Relaxed structures: Cd2Ge2Sb3P

In Cd2Ge2Sb3P, every Ge atom was replaced by Si, Sn or Pb. Each began in the structure of Cd2Ge2Sb3P, and the atoms and the lattice relaxed within its symmetry.

Cd2Ge2Sb3P (C2), relaxed in PBEsol:
{"group": "C2", "cell": {"a": 13.262, "b": 6.237, "c": 6.14, "beta": 116.18}, "sites": [["Cd", "4c", 0.1143, 0.8529, 0.8418], ["Ge", "4c", 0.1197, 0.3925, 0.3862], ["P", "2b", 0, 0.5964, 0.5], ["Sb", "2a", 0, 0.1508, 0], ["Sb", "4c", 0.2496, 0.131, 0.7372]]}

Cd2Pb2Sb3P (C2), held on the lattice of Cd2Ge2Sb3P, relaxed in PBEsol:
{"group": "C2", "cell": {"a": 13.263, "b": 6.238, "c": 6.14, "beta": 116.19}, "sites": [["Cd", "4c", 0.1123, 0.8333, 0.7354], ["P", "2b", 0, 0.4866, 0.5], ["Pb", "4c", 0.1314, 0.405, 0.2355], ["Sb", "2a", 0, 0.0011, 0], ["Sb", "4c", 0.1955, 0.268, 0.7521]]}
